Relaxed structures: Pt5Al

One point defect at a time was put into Pt5Al: Al vacancy; Pt vacancy (next to 2 Al and 10 Pt); H interstitial. The perfect cell has 36 atoms. Its lattice was held, and the atoms relaxed.

Pt5Al (P-62m), relaxed in PBEsol:
{"group": "P-62m", "cell": {"a": 4.779, "c": 4.501}, "sites": [["Al", "1a", 0, 0, 0], ["Pt", "2c", "1/3", "2/3", 0], ["Pt", "3g", 0, 0.3336, 0.5]]}

A neutral Al vacancy in Pt5Al (P-62m), 36-atom cell, relaxed in r2SCAN:
{"group": "P-6m2", "cell": {"a": 8.316, "c": 9.04}, "sites": [["Al", "1b", 0, 0, 0.5], ["Al", "1c", "1/3", "2/3", 0], ["Al", "1d", "1/3", "2/3", 0.5], ["Al", "1e", "2/3", "1/3", 0], ["Al", "1f", "2/3", "1/3", 0.5], ["Pt", "6l", 0.3329, 0.0014, 0], ["Pt", "6m", 0.0002, 0.3333, 0.5], ["Pt", "6n", 0.2199, 0.1099, 0.2489], ["Pt", "6n", 0.2217, 0.4434, 0.2483], ["Pt", "6n", 0.5557, 0.1113, 0.2498]]}

A neutral Al vacancy in Pt5Al (P-62m), 36-atom cell, relaxed in PBEsol:
{"group": "P-6m2", "cell": {"a": 8.277, "c": 9.002}, "sites": [["Al", "1b", 0, 0, 0.5], ["Al", "1c", "1/3", "2/3", 0], ["Al", "1d", "1/3", "2/3", 0.5], ["Al", "1e", "2/3", "1/3", 0], ["Al", "1f", "2/3", "1/3", 0.5], ["Pt", "6l", 0.3324, 0.001, 0], ["Pt", "6m", 0.3332, 0, 0.5], ["Pt", "6n", 0.2204, 0.1102, 0.2485], ["Pt", "6n", 0.2215, 0.443, 0.2487], ["Pt", "6n", 0.5554, 0.1107, 0.2495]]}

A neutral Pt vacancy (next to 2 Al and 10 Pt) in Pt5Al (P-62m), 36-atom cell, relaxed in r2SCAN:
{"group": "Amm2", "cell": {"a": 9.04, "b": 8.316, "c": 14.404}, "sites": [["Al", "4c", 0.2519, 0, 0.3318], ["Al", "4c", 0.2525, 0, 0.6681], ["Al", "4c", 0.2567, 0, 0.0027], ["Pt", "2a", 0, 0, 0.1113], ["Pt", "2a", 0, 0, 0.4442], ["Pt", "2a", 0, 0, 0.7774], ["Pt", "2b", 0.5, 0, 0.442], ["Pt", "2b", 0.5, 0, 0.7781], ["Pt", "4d", 0, 0.1661, 0.9444], ["Pt", "4d", 0, 0.1672, 0.2773], ["Pt", "4d", 0, 0.1673, 0.6111], ["Pt", "4e", 0.5, 0.1631, 0.9479], ["Pt", "4e", 0.5, 0.1656, 0.273], ["Pt", "4e", 0.5, 0.1733, 0.6098], ["Pt", "8f", 0.2519, 0.1668, 0.5013], ["Pt", "8f", 0.2525, 0.1687, 0.8341], ["Pt", "8f", 0.2542, 0.1634, 0.1655]]}

A neutral Pt vacancy (next to 2 Al and 10 Pt) in Pt5Al (P-62m), 36-atom cell, relaxed in PBEsol:
{"group": "Amm2", "cell": {"a": 9.002, "b": 8.277, "c": 14.337}, "sites": [["Al", "4c", 0.2519, 0, 0.332], ["Al", "4c", 0.2525, 0, 0.6676], ["Al", "4c", 0.258, 0, 0.0032], ["Pt", "2a", 0, 0, 0.1119], ["Pt", "2a", 0, 0, 0.4448], ["Pt", "2a", 0, 0, 0.7779], ["Pt", "2b", 0.5, 0, 0.4428], ["Pt", "2b", 0.5, 0, 0.7782], ["Pt", "4d", 0, 0.1664, 0.9445], ["Pt", "4d", 0, 0.1676, 0.2774], ["Pt", "4d", 0, 0.1677, 0.6112], ["Pt", "4e", 0.5, 0.1643, 0.9468], ["Pt", "4e", 0.5, 0.1661, 0.2731], ["Pt", "4e", 0.5, 0.1734, 0.6096], ["Pt", "8f", 0.2517, 0.1671, 0.5009], ["Pt", "8f", 0.252, 0.1681, 0.8339], ["Pt", "8f", 0.2539, 0.1635, 0.1657]]}

A neutral H interstitial in Pt5Al (P-62m), 36-atom cell, relaxed in r2SCAN:
37
Lattice="7.202 4.1581 0 7.202 -4.1581 0 0 0 -9.0398" pbc="T T T"
Pt 6.395 -2.771 -6.813
Pt 4.007 -1.376 -6.781
Pt 8.83 -1.338 -6.849
Pt 1.605 -0.005 -6.813
Pt 6.4 0.007 -6.806
Pt 11.211 0.009 -6.784
Pt 4.008 1.388 -6.806
Pt 8.806 1.398 -6.784
Pt 6.405 2.778 -6.785
H 8.084 -2.63 -5.334
Pt 7.188 -1.351 -4.512
Al 4.795 -0.011 -4.534
Al 9.616 0.023 -4.523
Pt 2.438 1.391 -4.512
Pt 7.196 1.371 -4.529
Pt 12.01 1.375 -4.529
Pt 4.792 2.759 -4.529
Pt 9.59 2.773 -4.529
Al 7.131 4.036 -4.453
Pt 6.401 -2.785 -2.27
Pt 3.995 -1.397 -2.279
Pt 8.8 -1.391 -2.25
Pt 1.589 -0.008 -2.27
Pt 6.389 -0.007 -2.254
Pt 11.196 -0.008 -2.271
Pt 4.001 1.372 -2.254
Pt 8.799 1.376 -2.271
Pt 6.39 2.752 -2.251
Pt 7.189 -1.392 -0.019
Pt 12.002 -1.38 -0.004
Al 4.797 -0.007 -0.006
Al 9.608 0.009 -0.018
Pt 2.402 1.372 -0.019
Pt 7.207 1.388 -0.004
Pt 11.994 1.384 -0.015
Pt 9.606 2.764 -0.015
Al 7.198 4.152 -0.009

A neutral H interstitial in Pt5Al (P-62m), 36-atom cell, relaxed in PBEsol:
37
Lattice="7.1683 4.1386 0 7.1683 -4.1386 0 0 0 -9.0017" pbc="T T T"
Pt 11.946 -1.376 -8.997
Pt 7.172 1.38 -8.997
Pt 6.359 -2.753 -6.773
Pt 8.798 -1.316 -6.799
Pt 1.605 -0.008 -6.773
Pt 6.375 0.008 -6.763
Pt 3.988 1.386 -6.763
Pt 3.987 -1.371 -6.747
Pt 11.168 0.012 -6.749
Pt 8.763 1.4 -6.749
Pt 6.372 2.76 -6.745
H 8.03 -2.646 -5.624
Pt 7.156 -1.37 -4.487
Al 4.774 -0.008 -4.504
Al 9.564 0.01 -4.493
Pt 2.404 1.373 -4.487
Pt 7.165 1.362 -4.502
Pt 11.948 1.371 -4.498
Pt 4.765 2.747 -4.502
Pt 9.55 2.755 -4.498
Al 7.11 4.038 -4.423
Pt 3.976 -1.39 -2.257
Pt 11.149 -0.008 -2.252
Pt 8.756 1.374 -2.252
Pt 6.368 -2.768 -2.249
Pt 8.758 -1.386 -2.241
Pt 1.587 -0.008 -2.249
Pt 6.367 -0.008 -2.242
Pt 3.978 1.371 -2.242
Pt 6.359 2.737 -2.236
Pt 7.161 -1.384 -0.01
Al 4.778 -0.002 0
Al 9.565 0.012 -0.022
Pt 2.39 1.371 -0.01
Pt 11.941 1.38 -0.007
Pt 9.562 2.754 -0.007
Al 7.164 4.131 -0.003
